Relaxed structures: Al5PAs4

One point defect at a time was put into Al5PAs4: Al vacancy (next to 4 As); As-on-Al antisite (next to 3 As and 1 P); As vacancy. The perfect cell has 30 atoms. Its lattice was held, and the atoms relaxed.

Al5PAs4 (I-4), relaxed in PBEsol (GPAW):
{"group": "I-4", "cell": {"a": 8.92, "c": 5.642}, "sites": [["Al", "2a", 0, 0, 0], ["Al", "8g", 0.0977, 0.6957, 0.5075], ["As", "8g", 0.1002, 0.2018, 0.2502], ["P", "2d", 0, 0.5, 0.75]]}

A neutral Al vacancy (next to 4 As) in Al5PAs4 (I-4), 30-atom cell, spin-polarized, relaxed in PBEsol (GPAW):
{"group": "I-4", "cell": {"a": 8.92, "c": 16.926}, "sites": [["Al", "4e", 0, 0, 0.3336], ["Al", "8g", 0.0924, 0.3012, 0.1671], ["Al", "8g", 0.0955, 0.2996, 0.8382], ["Al", "8g", 0.1074, 0.3074, 0.5012], ["As", "8g", 0.0899, 0.8205, 0.0768], ["As", "8g", 0.0972, 0.7952, 0.4169], ["As", "8g", 0.1031, 0.7972, 0.7491], ["P", "2c", 0, 0.5, 0.25], ["P", "4f", 0, 0.5, 0.5827]]}

A neutral As-on-Al antisite (next to 3 As and 1 P) in Al5PAs4 (I-4), 30-atom cell, relaxed in PBEsol (GPAW):
30
Lattice="0 8.9198 0 8.9198 0 0 4.4599 -4.4599 -8.4631" pbc="T T T"
Al 6.214 -0.852 -8.436
Al 11.621 0.893 -8.438
As 11.528 -3.681 -7.108
As 8.018 -1.8 -7.062
P 4.504 0.117 -7.131
As 9.802 1.782 -7.054
As 6.276 3.593 -7.05
As 3.596 -1.746 -5.692
Al 8.89 -0.003 -5.656
Al 5.338 1.784 -5.691
Al 10.656 3.544 -5.582
Al 7.203 5.334 -5.602
As 10.63 -0.868 -4.168
As 7.107 0.907 -4.241
As 3.571 2.654 -4.226
P 8.928 4.445 -4.23
As 5.444 6.214 -4.148
Al 8.044 2.711 -2.863
Al 6.214 -0.841 -2.77
Al 2.71 0.88 -2.769
Al 4.468 4.434 -2.799
Al 9.78 6.177 -2.848
P 4.449 -0.003 -1.417
As 0.891 1.814 -1.407
As 6.268 3.551 -1.392
As 2.676 5.361 -1.418
As 8.026 7.131 -1.42
Al 0.021 -0.006 -0.01
Al 5.313 1.736 -0.047
Al 3.59 7.177 -0.039
